Relaxed structures: Hf3Zr3Ru4Ir2

In Hf3Zr3Ru4Ir2, every Zr atom was replaced by Sc, Ti, Mn or Nb. Each began in the structure of Hf3Zr3Ru4Ir2, and the atoms and the lattice relaxed within its symmetry.

Hf3Zr3Ru4Ir2 (P4/mmm), relaxed in r2SCAN:
{"group": "P4/mmm", "cell": {"a": 4.638, "c": 9.623}, "sites": [["Hf", "1c", 0.5, 0.5, 0], ["Hf", "2h", 0.5, 0.5, 0.3327], ["Ir", "2e", 0, 0.5, 0.5], ["Ru", "4i", 0, 0.5, 0.1676], ["Zr", "1a", 0, 0, 0], ["Zr", "2g", 0, 0, 0.3326]]}

Hf3Zr3Ru4Ir2 (P4/mmm), relaxed in PBEsol:
{"group": "P4/mmm", "cell": {"a": 4.604, "c": 9.553}, "sites": [["Hf", "1c", 0.5, 0.5, 0], ["Hf", "2h", 0.5, 0.5, 0.3323], ["Ir", "2e", 0, 0.5, 0.5], ["Ru", "4i", 0, 0.5, 0.1673], ["Zr", "1a", 0, 0, 0], ["Zr", "2g", 0, 0, 0.3322]]}

Hf3Zr3Ru4Ir2 (P4/mmm), relaxed in r2SCAN+rVV10:
{"group": "P4/mmm", "cell": {"a": 4.624, "c": 9.593}, "sites": [["Hf", "1c", 0.5, 0.5, 0], ["Hf", "2h", 0.5, 0.5, 0.3326], ["Ir", "2e", 0, 0.5, 0.5], ["Ru", "4i", 0, 0.5, 0.1676], ["Zr", "1a", 0, 0, 0], ["Zr", "2g", 0, 0, 0.3326]]}

Hf3Zr3Ru4Ir2 (P4/mmm), relaxed in HSE06:
{"group": "P4/mmm", "cell": {"a": 4.632, "c": 9.592}, "sites": [["Hf", "1c", 0.5, 0.5, 0], ["Hf", "2h", 0.5, 0.5, 0.3332], ["Ir", "2e", 0, 0.5, 0.5], ["Ru", "4i", 0, 0.5, 0.1677], ["Zr", "1a", 0, 0, 0], ["Zr", "2g", 0, 0, 0.3334]]}

Hf3Zr3Ru4Ir2 (P4/mmm), relaxed in HSEsol:
{"group": "P4/mmm", "cell": {"a": 4.597, "c": 9.521}, "sites": [["Hf", "1c", 0.5, 0.5, 0], ["Hf", "2h", 0.5, 0.5, 0.3329], ["Ir", "2e", 0, 0.5, 0.5], ["Ru", "4i", 0, 0.5, 0.1677], ["Zr", "1a", 0, 0, 0], ["Zr", "2g", 0, 0, 0.333]]}

Hf3Sc3Ru4Ir2 (P4/mmm), relaxed in PBEsol:
{"group": "P4/mmm", "cell": {"a": 4.519, "c": 9.592}, "sites": [["Hf", "1c", 0.5, 0.5, 0], ["Hf", "2h", 0.5, 0.5, 0.3285], ["Ir", "2e", 0, 0.5, 0.5], ["Ru", "4i", 0, 0.5, 0.1673], ["Sc", "1a", 0, 0, 0], ["Sc", "2g", 0, 0, 0.3289]]}

Hf3Sc3Ru4Ir2 (P4/mmm), relaxed in r2SCAN+rVV10:
{"group": "P4/mmm", "cell": {"a": 4.535, "c": 9.631}, "sites": [["Hf", "1c", 0.5, 0.5, 0], ["Hf", "2h", 0.5, 0.5, 0.3283], ["Ir", "2e", 0, 0.5, 0.5], ["Ru", "4i", 0, 0.5, 0.1674], ["Sc", "1a", 0, 0, 0], ["Sc", "2g", 0, 0, 0.3287]]}

Hf3Sc3Ru4Ir2 (P4/mmm), relaxed in HSE06:
{"group": "P4/mmm", "cell": {"a": 4.542, "c": 9.659}, "sites": [["Hf", "1c", 0.5, 0.5, 0], ["Hf", "2h", 0.5, 0.5, 0.3277], ["Ir", "2e", 0, 0.5, 0.5], ["Ru", "4i", 0, 0.5, 0.1676], ["Sc", "1a", 0, 0, 0], ["Sc", "2g", 0, 0, 0.3282]]}

Hf3Sc3Ru4Ir2 (P4/mmm), relaxed in HSEsol:
{"group": "P4/mmm", "cell": {"a": 4.507, "c": 9.585}, "sites": [["Hf", "1c", 0.5, 0.5, 0], ["Hf", "2h", 0.5, 0.5, 0.3277], ["Ir", "2e", 0, 0.5, 0.5], ["Ru", "4i", 0, 0.5, 0.1675], ["Sc", "1a", 0, 0, 0], ["Sc", "2g", 0, 0, 0.3282]]}

Hf3Ti3Ru4Ir2 (P4/mmm), relaxed in PBEsol:
{"group": "P4/mmm", "cell": {"a": 4.467, "c": 9.349}, "sites": [["Hf", "1c", 0.5, 0.5, 0], ["Hf", "2h", 0.5, 0.5, 0.3315], ["Ir", "2e", 0, 0.5, 0.5], ["Ru", "4i", 0, 0.5, 0.1671], ["Ti", "1a", 0, 0, 0], ["Ti", "2g", 0, 0, 0.3299]]}

Hf3Ti3Ru4Ir2 (P4/mmm), relaxed in r2SCAN+rVV10:
{"group": "P4/mmm", "cell": {"a": 4.482, "c": 9.375}, "sites": [["Hf", "1c", 0.5, 0.5, 0], ["Hf", "2h", 0.5, 0.5, 0.3317], ["Ir", "2e", 0, 0.5, 0.5], ["Ru", "4i", 0, 0.5, 0.1673], ["Ti", "1a", 0, 0, 0], ["Ti", "2g", 0, 0, 0.3304]]}

Hf3Ti3Ru4Ir2 (P4/mmm), relaxed in HSE06:
{"group": "P4/mmm", "cell": {"a": 4.489, "c": 9.377}, "sites": [["Hf", "1c", 0.5, 0.5, 0], ["Hf", "2h", 0.5, 0.5, 0.332], ["Ir", "2e", 0, 0.5, 0.5], ["Ru", "4i", 0, 0.5, 0.1678], ["Ti", "1a", 0, 0, 0], ["Ti", "2g", 0, 0, 0.3302]]}

Hf3Ti3Ru4Ir2 (P4/mmm), relaxed in HSEsol:
{"group": "P4/mmm", "cell": {"a": 4.455, "c": 9.309}, "sites": [["Hf", "1c", 0.5, 0.5, 0], ["Hf", "2h", 0.5, 0.5, 0.3318], ["Ir", "2e", 0, 0.5, 0.5], ["Ru", "4i", 0, 0.5, 0.1677], ["Ti", "1a", 0, 0, 0], ["Ti", "2g", 0, 0, 0.3301]]}

Hf3Mn3Ru4Ir2 (P4/mmm), spin-polarized, relaxed in PBEsol:
{"group": "P4/mmm", "cell": {"a": 4.321, "c": 9.612}, "sites": [["Hf", "1c", 0.5, 0.5, 0], ["Hf", "2h", 0.5, 0.5, 0.3287], ["Ir", "2e", 0, 0.5, 0.5], ["Mn", "1a", 0, 0, 0], ["Mn", "2g", 0, 0, 0.3281], ["Ru", "4i", 0, 0.5, 0.1647]]}

Hf3Mn3Ru4Ir2 (P4/mmm), spin-polarized, relaxed in r2SCAN+rVV10:
{"group": "P4/mmm", "cell": {"a": 4.363, "c": 9.613}, "sites": [["Hf", "1c", 0.5, 0.5, 0], ["Hf", "2h", 0.5, 0.5, 0.3289], ["Ir", "2e", 0, 0.5, 0.5], ["Mn", "1a", 0, 0, 0], ["Mn", "2g", 0, 0, 0.3291], ["Ru", "4i", 0, 0.5, 0.1651]]}

Hf3Mn3Ru4Ir2 (P4/mmm), spin-polarized, relaxed in HSE06:
{"group": "P4/mmm", "cell": {"a": 4.394, "c": 9.657}, "sites": [["Hf", "1c", 0.5, 0.5, 0], ["Hf", "2h", 0.5, 0.5, 0.3285], ["Ir", "2e", 0, 0.5, 0.5], ["Mn", "1a", 0, 0, 0], ["Mn", "2g", 0, 0, 0.3299], ["Ru", "4i", 0, 0.5, 0.1647]]}

Hf3Mn3Ru4Ir2 (P4/mmm), spin-polarized, relaxed in HSEsol:
{"group": "P4/mmm", "cell": {"a": 4.355, "c": 9.582}, "sites": [["Hf", "1c", 0.5, 0.5, 0], ["Hf", "2h", 0.5, 0.5, 0.3283], ["Ir", "2e", 0, 0.5, 0.5], ["Mn", "1a", 0, 0, 0], ["Mn", "2g", 0, 0, 0.3295], ["Ru", "4i", 0, 0.5, 0.1647]]}

Hf3Nb3Ru4Ir2 (P4/mmm), unstable to distortion according to a learned potential, relaxed in PBEsol:
{"group": "P4/mmm", "cell": {"a": 4.598, "c": 9.181}, "sites": [["Hf", "1c", 0.5, 0.5, 0], ["Hf", "2h", 0.5, 0.5, 0.3328], ["Ir", "2e", 0, 0.5, 0.5], ["Nb", "1a", 0, 0, 0], ["Nb", "2g", 0, 0, 0.3335], ["Ru", "4i", 0, 0.5, 0.1676]]}

Hf3Nb3Ru4Ir2 (P4/mmm), unstable to distortion according to a learned potential, relaxed in r2SCAN+rVV10:
{"group": "P4/mmm", "cell": {"a": 4.61, "c": 9.222}, "sites": [["Hf", "1c", 0.5, 0.5, 0], ["Hf", "2h", 0.5, 0.5, 0.3332], ["Ir", "2e", 0, 0.5, 0.5], ["Nb", "1a", 0, 0, 0], ["Nb", "2g", 0, 0, 0.3347], ["Ru", "4i", 0, 0.5, 0.1679]]}

Hf3Nb3Ru4Ir2 (P4/mmm), unstable to distortion according to a learned potential, relaxed in HSE06:
{"group": "P4/mmm", "cell": {"a": 4.617, "c": 9.21}, "sites": [["Hf", "1c", 0.5, 0.5, 0], ["Hf", "2h", 0.5, 0.5, 0.3339], ["Ir", "2e", 0, 0.5, 0.5], ["Nb", "1a", 0, 0, 0], ["Nb", "2g", 0, 0, 0.3387], ["Ru", "4i", 0, 0.5, 0.1681]]}

Hf3Nb3Ru4Ir2 (P4/mmm), unstable to distortion according to a learned potential, relaxed in HSEsol:
{"group": "P4/mmm", "cell": {"a": 4.584, "c": 9.146}, "sites": [["Hf", "1c", 0.5, 0.5, 0], ["Hf", "2h", 0.5, 0.5, 0.3337], ["Ir", "2e", 0, 0.5, 0.5], ["Nb", "1a", 0, 0, 0], ["Nb", "2g", 0, 0, 0.3379], ["Ru", "4i", 0, 0.5, 0.1681]]}

Hf3Nb3Ru4Ir2 (P4/mmm), held on the lattice of Hf3Zr3Ru4Ir2, relaxed in r2SCAN:
{"group": "P4/mmm", "cell": {"a": 4.638, "c": 9.622}, "sites": [["Hf", "1c", 0.5, 0.5, 0], ["Hf", "2h", 0.5, 0.5, 0.3334], ["Ir", "2e", 0, 0.5, 0.5], ["Nb", "1a", 0, 0, 0], ["Nb", "2g", 0, 0, 0.3358], ["Ru", "4i", 0, 0.5, 0.1668]]}

Hf3Nb3Ru4Ir2 (P4/mmm), held on the lattice of Hf3Zr3Ru4Ir2, relaxed in PBEsol:
{"group": "P4/mmm", "cell": {"a": 4.604, "c": 9.553}, "sites": [["Hf", "1c", 0.5, 0.5, 0], ["Hf", "2h", 0.5, 0.5, 0.3331], ["Ir", "2e", 0, 0.5, 0.5], ["Nb", "1a", 0, 0, 0], ["Nb", "2g", 0, 0, 0.3343], ["Ru", "4i", 0, 0.5, 0.1663]]}

Hf3Nb3Ru4Ir2 (P4/mmm), held on the lattice of Hf3Zr3Ru4Ir2, relaxed in r2SCAN+rVV10:
{"group": "P4/mmm", "cell": {"a": 4.623, "c": 9.594}, "sites": [["Hf", "1c", 0.5, 0.5, 0], ["Hf", "2h", 0.5, 0.5, 0.3334], ["Ir", "2e", 0, 0.5, 0.5], ["Nb", "1a", 0, 0, 0], ["Nb", "2g", 0, 0, 0.3356], ["Ru", "4i", 0, 0.5, 0.1668]]}

Hf3Nb3Ru4Ir2 (P4/mmm), held on the lattice of Hf3Zr3Ru4Ir2, relaxed in HSE06:
{"group": "P4/mmm", "cell": {"a": 4.631, "c": 9.595}, "sites": [["Hf", "1c", 0.5, 0.5, 0], ["Hf", "2h", 0.5, 0.5, 0.3339], ["Ir", "2e", 0, 0.5, 0.5], ["Nb", "1a", 0, 0, 0], ["Nb", "2g", 0, 0, 0.3411], ["Ru", "4i", 0, 0.5, 0.1665]]}

Hf3Nb3Ru4Ir2 (P4/mmm), held on the lattice of Hf3Zr3Ru4Ir2, relaxed in HSEsol:
{"group": "P4/mmm", "cell": {"a": 4.598, "c": 9.521}, "sites": [["Hf", "1c", 0.5, 0.5, 0], ["Hf", "2h", 0.5, 0.5, 0.3338], ["Ir", "2e", 0, 0.5, 0.5], ["Nb", "1a", 0, 0, 0], ["Nb", "2g", 0, 0, 0.3397], ["Ru", "4i", 0, 0.5, 0.1666]]}
